Relaxed structures: BaCaZnSe3

In BaCaZnSe3, a fraction x of the Ca atoms was replaced by Mg. Every composition used one cell of 12 atoms with 2 of these sites, and the atoms and the lattice relaxed.

BaCaZnSe3 (Cmcm), relaxed in LDA (SIESTA):
{"group": "Cmcm", "cell": {"a": 4.174, "b": 13.767, "c": 10.652}, "sites": [["Ba", "4c", 0, 0.2515, 0.75], ["Ca", "4a", 0, 0, 0], ["Se", "4c", 0, 0.07, 0.25], ["Se", "8f", 0, 0.3612, 0.0647], ["Zn", "4c", 0, 0.4655, 0.25]]}

Ba2CaMgZn2Se6 (C2/m), relaxed in PBEsol (our DFT code):
{"group": "C2/m", "cell": {"a": 13.86, "b": 4.145, "c": 10.628, "beta": 91.2}, "sites": [["Ba", "4i", 0.2493, 0, 0.7672], ["Ca", "2c", 0, 0, 0.5], ["Mg", "2a", 0, 0, 0], ["Se", "4i", 0.0686, 0, 0.2419], ["Se", "4i", 0.1287, 0.5, 0.9465], ["Se", "4i", 0.1392, 0.5, 0.5735], ["Zn", "4i", 0.0339, 0.5, 0.7516]]}

Ba2CaMgZn2Se6 (C2/m), relaxed in LDA (SIESTA):
{"group": "C2/m", "cell": {"a": 13.733, "b": 4.139, "c": 10.393, "beta": 90.35}, "sites": [["Ba", "4i", 0.2496, 0, 0.2425], ["Ca", "2c", 0, 0, 0.5], ["Mg", "2a", 0, 0, 0], ["Se", "4i", 0.0693, 0, 0.76], ["Se", "4i", 0.131, 0.5, 0.055], ["Se", "4i", 0.1404, 0.5, 0.4377], ["Zn", "4i", 0.0336, 0.5, 0.2498]]}

BaMgZnSe3 (Cmcm), relaxed in PBEsol (our DFT code):
{"group": "Cmcm", "cell": {"a": 4.097, "b": 13.834, "c": 10.301}, "sites": [["Ba", "4c", 0, 0.2478, 0.75], ["Mg", "4a", 0, 0, 0], ["Se", "4c", 0, 0.0693, 0.25], ["Se", "8f", 0, 0.3695, 0.0555], ["Zn", "4c", 0, 0.4674, 0.25]]}

BaMgZnSe3 (Cmcm), relaxed in LDA (SIESTA):
{"group": "Cmcm", "cell": {"a": 4.093, "b": 13.72, "c": 10.163}, "sites": [["Ba", "4c", 0, 0.2471, 0.75], ["Mg", "4a", 0, 0, 0], ["Se", "4c", 0, 0.0703, 0.25], ["Se", "8f", 0, 0.3681, 0.0528], ["Zn", "4c", 0, 0.4682, 0.25]]}
